Relaxed structures: Cd6S2SeTe3

In Cd6S2SeTe3, a fraction x of the Cd atoms was replaced by Zn. Every composition used one cell of 12 atoms with 6 of these sites, and the atoms and the lattice relaxed.

Cd6S2SeTe3 (Cm), relaxed in HSE06 (VASP):
{"group": "Cm", "cell": {"a": 14.703, "b": 4.438, "c": 12.471, "beta": 115.02}, "sites": [["Cd", "2a", 0.0145, 0, 0.0205], ["Cd", "2a", 0.1652, 0.5, 0.3352], ["Cd", "2a", 0.1735, 0.5, 0.8324], ["Cd", "2a", 0.3234, 0, 0.1838], ["Cd", "2a", 0.3365, 0, 0.642], ["Cd", "2a", 0.4876, 0.5, 0.4873], ["S", "2a", 0.1664, 0, 0.2244], ["S", "2a", 0.3306, 0.5, 0.528], ["Se", "2a", 0.4984, 0, 0.3745], ["Te", "2a", 0.0001, 0.5, 0.8735], ["Te", "2a", 0.168, 0, 0.6939], ["Te", "2a", 0.3359, 0.5, 0.0544]]}

Cd6S2SeTe3 (Cm), relaxed in OFR2 (VASP):
{"group": "Cm", "cell": {"a": 14.555, "b": 4.401, "c": 12.329, "beta": 114.96}, "sites": [["Cd", "2a", 0.0148, 0, 0.0205], ["Cd", "2a", 0.1646, 0.5, 0.3352], ["Cd", "2a", 0.174, 0.5, 0.8325], ["Cd", "2a", 0.3226, 0, 0.1839], ["Cd", "2a", 0.3373, 0, 0.6415], ["Cd", "2a", 0.4875, 0.5, 0.4873], ["S", "2a", 0.166, 0, 0.2253], ["S", "2a", 0.3303, 0.5, 0.5278], ["Se", "2a", 0.4982, 0, 0.3744], ["Te", "2a", 0, 0.5, 0.8733], ["Te", "2a", 0.1683, 0, 0.6934], ["Te", "2a", 0.3362, 0.5, 0.0549]]}

ZnCd5S2SeTe3 (Cm), relaxed in PBEsol (VASP):
{"group": "Cm", "cell": {"a": 14.405, "b": 4.345, "c": 12.228, "beta": 115.4}, "sites": [["Cd", "2a", 0.0149, 0, 0.5132], ["Cd", "2a", 0.1609, 0.5, 0.351], ["Cd", "2a", 0.1782, 0.5, 0.8233], ["Cd", "2a", 0.3272, 0, 0.1622], ["Cd", "2a", 0.3376, 0, 0.6716], ["S", "2a", 0.1723, 0, 0.4717], ["S", "2a", 0.3398, 0.5, 0.7893], ["Se", "2a", 0.0026, 0.5, 0.6272], ["Te", "2a", 0.1528, 0, 0.9473], ["Te", "2a", 0.3336, 0.5, 0.3038], ["Te", "2a", 0.4974, 0, 0.1107], ["Zn", "2a", 0.4827, 0.5, 0.9786]]}

ZnCd5S2SeTe3 (Cm), relaxed in r2SCAN (VASP):
{"group": "Cm", "cell": {"a": 14.536, "b": 4.384, "c": 12.332, "beta": 115.41}, "sites": [["Cd", "2a", 0.0147, 0, 0.5135], ["Cd", "2a", 0.1605, 0.5, 0.3508], ["Cd", "2a", 0.1782, 0.5, 0.8233], ["Cd", "2a", 0.3271, 0, 0.1624], ["Cd", "2a", 0.3381, 0, 0.6717], ["S", "2a", 0.1722, 0, 0.4721], ["S", "2a", 0.3401, 0.5, 0.7896], ["Se", "2a", 0.0028, 0.5, 0.6273], ["Te", "2a", 0.1529, 0, 0.9472], ["Te", "2a", 0.3335, 0.5, 0.304], ["Te", "2a", 0.4968, 0, 0.1099], ["Zn", "2a", 0.483, 0.5, 0.9782]]}

ZnCd5S2SeTe3 (Cm), relaxed in OFR2 (VASP):
{"group": "Cm", "cell": {"a": 14.419, "b": 4.347, "c": 12.228, "beta": 115.42}, "sites": [["Cd", "2a", 0.015, 0, 0.5131], ["Cd", "2a", 0.1603, 0.5, 0.3504], ["Cd", "2a", 0.1783, 0.5, 0.8233], ["Cd", "2a", 0.3268, 0, 0.162], ["Cd", "2a", 0.3382, 0, 0.6719], ["S", "2a", 0.1725, 0, 0.4717], ["S", "2a", 0.3403, 0.5, 0.7898], ["Se", "2a", 0.0028, 0.5, 0.6271], ["Te", "2a", 0.1523, 0, 0.9471], ["Te", "2a", 0.3334, 0.5, 0.3039], ["Te", "2a", 0.4969, 0, 0.1103], ["Zn", "2a", 0.4831, 0.5, 0.9794]]}

Zn3Cd3S2SeTe3 (Cm), relaxed in PBEsol (VASP):
{"group": "Cm", "cell": {"a": 14.055, "b": 4.224, "c": 11.95, "beta": 115.1}, "sites": [["Cd", "2a", 0.012, 0, 0.0148], ["Cd", "2a", 0.1669, 0.5, 0.3363], ["Cd", "2a", 0.4864, 0.5, 0.4948], ["S", "2a", 0.1749, 0, 0.2196], ["S", "2a", 0.3281, 0.5, 0.5443], ["Se", "2a", 0.4889, 0, 0.3645], ["Te", "2a", 0.0025, 0.5, 0.8587], ["Te", "2a", 0.1763, 0, 0.7054], ["Te", "2a", 0.3296, 0.5, 0.0538], ["Zn", "2a", 0.1772, 0.5, 0.8332], ["Zn", "2a", 0.3227, 0, 0.1788], ["Zn", "2a", 0.3345, 0, 0.6456]]}

Zn3Cd3S2SeTe3 (Cm), relaxed in r2SCAN (VASP):
{"group": "Cm", "cell": {"a": 14.172, "b": 4.257, "c": 12.031, "beta": 115.08}, "sites": [["Cd", "2a", 0.0119, 0, 0.015], ["Cd", "2a", 0.167, 0.5, 0.3367], ["Cd", "2a", 0.4864, 0.5, 0.4945], ["S", "2a", 0.1755, 0, 0.2199], ["S", "2a", 0.3283, 0.5, 0.5447], ["Se", "2a", 0.4885, 0, 0.3641], ["Te", "2a", 0.0026, 0.5, 0.8587], ["Te", "2a", 0.1765, 0, 0.7053], ["Te", "2a", 0.3289, 0.5, 0.0534], ["Zn", "2a", 0.1767, 0.5, 0.8327], ["Zn", "2a", 0.3229, 0, 0.1787], ["Zn", "2a", 0.3348, 0, 0.6463]]}

Zn3Cd3S2SeTe3 (Cm), relaxed in OFR2 (VASP):
{"group": "Cm", "cell": {"a": 14.06, "b": 4.221, "c": 11.941, "beta": 115.11}, "sites": [["Cd", "2a", 0.012, 0, 0.0148], ["Cd", "2a", 0.1668, 0.5, 0.3367], ["Cd", "2a", 0.4863, 0.5, 0.4948], ["S", "2a", 0.1754, 0, 0.2198], ["S", "2a", 0.3281, 0.5, 0.5451], ["Se", "2a", 0.4886, 0, 0.3641], ["Te", "2a", 0.0027, 0.5, 0.8585], ["Te", "2a", 0.1764, 0, 0.7054], ["Te", "2a", 0.3292, 0.5, 0.0533], ["Zn", "2a", 0.1769, 0.5, 0.8327], ["Zn", "2a", 0.3228, 0, 0.1783], ["Zn", "2a", 0.3347, 0, 0.6465]]}

Zn5CdS2SeTe3 (Cm), relaxed in PBEsol (VASP):
{"group": "Cm", "cell": {"a": 13.697, "b": 4.138, "c": 11.626, "beta": 115.1}, "sites": [["Cd", "2a", 0.1624, 0.5, 0.3351], ["S", "2a", 0.1665, 0, 0.2088], ["S", "2a", 0.3364, 0.5, 0.5417], ["Se", "2a", 0.4868, 0, 0.3785], ["Te", "2a", 0.0037, 0.5, 0.8733], ["Te", "2a", 0.1684, 0, 0.6944], ["Te", "2a", 0.3387, 0.5, 0.0522], ["Zn", "2a", 0.0145, 0, 0.0151], ["Zn", "2a", 0.1756, 0.5, 0.8317], ["Zn", "2a", 0.3239, 0, 0.1787], ["Zn", "2a", 0.3386, 0, 0.6474], ["Zn", "2a", 0.4843, 0.5, 0.4931]]}

Zn5CdS2SeTe3 (Cm), relaxed in r2SCAN (VASP):
{"group": "Cm", "cell": {"a": 13.798, "b": 4.166, "c": 11.698, "beta": 115.11}, "sites": [["Cd", "2a", 0.3376, 0, 0.6645], ["S", "2a", 0.1628, 0, 0.458], ["S", "2a", 0.3334, 0.5, 0.7915], ["Se", "2a", 0.0137, 0.5, 0.6219], ["Te", "2a", 0.1617, 0, 0.9481], ["Te", "2a", 0.3314, 0.5, 0.3059], ["Te", "2a", 0.496, 0, 0.1261], ["Zn", "2a", 0.0155, 0, 0.5072], ["Zn", "2a", 0.1609, 0.5, 0.3519], ["Zn", "2a", 0.1761, 0.5, 0.8216], ["Zn", "2a", 0.325, 0, 0.1688], ["Zn", "2a", 0.4858, 0.5, 0.9846]]}

Zn5CdS2SeTe3 (Cm), relaxed in OFR2 (VASP):
{"group": "Cm", "cell": {"a": 13.691, "b": 4.133, "c": 11.611, "beta": 115.12}, "sites": [["Cd", "2a", 0.3378, 0, 0.6643], ["S", "2a", 0.1631, 0, 0.4578], ["S", "2a", 0.3336, 0.5, 0.7914], ["Se", "2a", 0.0138, 0.5, 0.6218], ["Te", "2a", 0.1612, 0, 0.9479], ["Te", "2a", 0.3315, 0.5, 0.3057], ["Te", "2a", 0.496, 0, 0.1265], ["Zn", "2a", 0.0154, 0, 0.5071], ["Zn", "2a", 0.1613, 0.5, 0.3521], ["Zn", "2a", 0.1765, 0.5, 0.8219], ["Zn", "2a", 0.3242, 0, 0.1682], ["Zn", "2a", 0.4857, 0.5, 0.9852]]}

Zn6S2SeTe3 (Cm), relaxed in HSE06 (VASP):
{"group": "Cm", "cell": {"a": 13.654, "b": 4.132, "c": 11.617, "beta": 114.97}, "sites": [["S", "2a", 0.1673, 0, 0.2243], ["S", "2a", 0.3304, 0.5, 0.527], ["Se", "2a", 0.4983, 0, 0.3747], ["Te", "2a", 0.0003, 0.5, 0.874], ["Te", "2a", 0.167, 0, 0.6939], ["Te", "2a", 0.3357, 0.5, 0.0548], ["Zn", "2a", 0.0158, 0, 0.0224], ["Zn", "2a", 0.1663, 0.5, 0.3349], ["Zn", "2a", 0.1737, 0.5, 0.8325], ["Zn", "2a", 0.3238, 0, 0.1849], ["Zn", "2a", 0.3352, 0, 0.6401], ["Zn", "2a", 0.4863, 0.5, 0.4865]]}

Zn6S2SeTe3 (Cm), relaxed in PBEsol (VASP):
{"group": "Cm", "cell": {"a": 13.491, "b": 4.087, "c": 11.475, "beta": 114.95}, "sites": [["S", "2a", 0.1673, 0, 0.2249], ["S", "2a", 0.3303, 0.5, 0.527], ["Se", "2a", 0.4983, 0, 0.3745], ["Te", "2a", 0.0001, 0.5, 0.8739], ["Te", "2a", 0.167, 0, 0.6935], ["Te", "2a", 0.3358, 0.5, 0.055], ["Zn", "2a", 0.0164, 0, 0.0232], ["Zn", "2a", 0.1664, 0.5, 0.3349], ["Zn", "2a", 0.1739, 0.5, 0.8325], ["Zn", "2a", 0.3232, 0, 0.185], ["Zn", "2a", 0.3354, 0, 0.6395], ["Zn", "2a", 0.4858, 0.5, 0.4862]]}

Zn6S2SeTe3 (Cm), relaxed in r2SCAN (VASP):
{"group": "Cm", "cell": {"a": 13.581, "b": 4.113, "c": 11.544, "beta": 114.94}, "sites": [["S", "2a", 0.1672, 0, 0.2247], ["S", "2a", 0.3305, 0.5, 0.5267], ["Se", "2a", 0.4981, 0, 0.3745], ["Te", "2a", 0.0005, 0.5, 0.874], ["Te", "2a", 0.1671, 0, 0.6936], ["Te", "2a", 0.3357, 0.5, 0.0551], ["Zn", "2a", 0.0162, 0, 0.0228], ["Zn", "2a", 0.1662, 0.5, 0.3351], ["Zn", "2a", 0.174, 0.5, 0.8325], ["Zn", "2a", 0.3232, 0, 0.1851], ["Zn", "2a", 0.3353, 0, 0.6397], ["Zn", "2a", 0.4862, 0.5, 0.4862]]}

Zn6S2SeTe3 (Cm), relaxed in OFR2 (VASP):
{"group": "Cm", "cell": {"a": 13.471, "b": 4.081, "c": 11.455, "beta": 114.92}, "sites": [["S", "2a", 0.1672, 0, 0.2251], ["S", "2a", 0.3306, 0.5, 0.5272], ["Se", "2a", 0.4981, 0, 0.3741], ["Te", "2a", 0.0002, 0.5, 0.8742], ["Te", "2a", 0.167, 0, 0.6933], ["Te", "2a", 0.3355, 0.5, 0.0548], ["Zn", "2a", 0.0161, 0, 0.023], ["Zn", "2a", 0.1664, 0.5, 0.3353], ["Zn", "2a", 0.1737, 0.5, 0.8323], ["Zn", "2a", 0.323, 0, 0.1845], ["Zn", "2a", 0.336, 0, 0.6403], ["Zn", "2a", 0.4862, 0.5, 0.4859]]}
